Relaxed structures: Ge3SSeTe

Films of Ge3SSeTe with (010) faces were cut to different thicknesses. Each has the bulk's composition, and bare surfaces. Indices refer to the conventional cell of the ordered crystal (Cm). The in-plane lattice was held at the bulk's, and all atoms relaxed.

The (010) surface of Ge3SSeTe (Cm), 4.0 Å film, relaxed in LDA (CP2K):
12
Lattice="9.54 -0.0426 0 -0.1465 7.087 0 0 0 14.9789" pbc="T T F"
Te 7.835 1 6.338
Ge 3.312 1.28 6.629
Ge 6.248 5.757 6.624
Se 1.517 5.694 6.666
Ge 0.056 3.583 6.84
S 4.656 3.244 6.994
S 4.583 6.788 7.985
Ge 0.129 0.039 8.139
Se 1.59 2.151 8.313
Ge 3.238 4.823 8.35
Ge 6.321 2.213 8.355
Te 7.761 4.544 8.641

The (010) surface of Ge3SSeTe (Cm), 5.9 Å film, relaxed in LDA (CP2K):
18
Lattice="9.54 -0.0426 0 -0.1465 7.087 0 0 0 16.9578" pbc="T T F"
Te 7.88 0.868 6.416
Ge 0.249 3.676 6.611
Se 1.547 5.606 6.64
Ge 3.372 1.352 6.689
S 4.658 3.101 6.736
Ge 6.109 6.01 6.673
Ge 6.192 2.141 8.479
Se 1.551 2.266 8.479
Te 7.761 4.536 8.479
Ge 3.158 4.632 8.479
Ge -0.116 6.955 8.479
S 4.546 7.004 8.479
S 4.658 3.101 10.222
Ge 3.372 1.352 10.269
Ge 0.249 3.676 10.347
Se 1.547 5.606 10.317
Ge 6.109 6.01 10.285
Te 7.88 0.868 10.542

The (010) surface of Ge3SSeTe (Cm), 7.9 Å film, relaxed in LDA (CP2K):
24
Lattice="9.54 -0.0426 0 -0.1465 7.087 0 0 0 18.9366" pbc="T T F"
Te 7.832 0.97 6.307
Se 1.599 5.648 6.56
Ge 0.216 3.571 6.7
Ge 6.105 5.891 6.704
Ge 3.338 1.258 6.771
S 4.598 3.251 6.777
Ge -0.014 7.078 8.105
Ge 6.233 2.254 8.228
Ge 3.204 4.732 8.296
S 4.579 6.859 8.317
Se 1.571 2.186 8.423
Te 7.839 4.505 8.442
Te 7.912 0.961 10.495
Se 1.498 5.729 10.514
Ge 3.278 1.188 10.64
S 4.652 3.316 10.619
Ge 6.16 5.798 10.709
Ge 0.059 3.534 10.832
Ge 0.289 0.027 12.237
Ge 6.178 2.347 12.233
Ge 3.265 4.802 12.165
S 4.525 6.794 12.159
Se 1.672 2.105 12.377
Te 7.758 4.514 12.63

The (010) surface of Ge3SSeTe (Cm), 9.9 Å film, relaxed in PBEsol (GPAW):
30
Lattice="9.6141 -0.0039 0 -0.119 7.0442 0 0 0 20.9155" pbc="T T F"
Te 7.935 0.975 6.369
Ge 0.275 3.568 6.631
Se 1.64 5.584 6.625
Ge 3.394 1.289 6.729
Ge 6.136 5.996 6.654
S 4.668 3.217 6.785
Ge -0.031 6.944 8.296
Ge 6.243 2.194 8.382
Ge 3.229 4.613 8.441
Te 7.858 4.551 8.386
S 4.621 6.946 8.412
Se 1.618 2.212 8.46
Te 8.021 0.945 10.458
Ge 3.383 1.258 10.458
S 4.718 3.119 10.458
Ge 0.147 3.647 10.458
Se 1.508 5.665 10.458
Ge 6.262 5.93 10.458
Se 1.618 2.212 12.455
Ge 6.243 2.194 12.533
Ge 3.229 4.613 12.475
Te 7.858 4.551 12.529
S 4.621 6.946 12.503
Ge -0.031 6.944 12.619
S 4.668 3.217 14.13
Ge 3.394 1.289 14.186
Ge 0.275 3.568 14.284
Se 1.64 5.584 14.291
Ge 6.136 5.996 14.261
Te 7.935 0.975 14.547

The (010) surface of Ge3SSeTe (Cm), 9.9 Å film, relaxed in LDA (CP2K):
30
Lattice="9.54 -0.0426 0 -0.1465 7.087 0 0 0 20.9155" pbc="T T F"
Te 7.865 0.917 6.379
Ge 0.27 3.605 6.651
Se 1.627 5.583 6.658
Ge 6.054 5.993 6.682
Ge 3.358 1.311 6.752
S 4.631 3.168 6.81
Ge -0.061 7.027 8.296
Ge 6.19 2.202 8.387
Te 7.771 4.539 8.397
S 4.554 6.955 8.435
Se 1.578 2.216 8.467
Ge 3.189 4.697 8.472
Te 7.953 0.892 10.458
Ge 3.336 1.284 10.458
S 4.679 3.079 10.458
Ge 0.146 3.67 10.458
Se 1.51 5.656 10.458
Ge 6.148 5.958 10.458
Se 1.578 2.216 12.448
Ge 3.189 4.697 12.444
Ge 6.19 2.202 12.529
Te 7.771 4.539 12.519
S 4.554 6.955 12.481
Ge -0.061 7.027 12.619
S 4.631 3.168 14.105
Ge 3.358 1.311 14.163
Ge 6.054 5.993 14.234
Ge 0.27 3.605 14.265
Se 1.627 5.583 14.258
Te 7.865 0.917 14.536
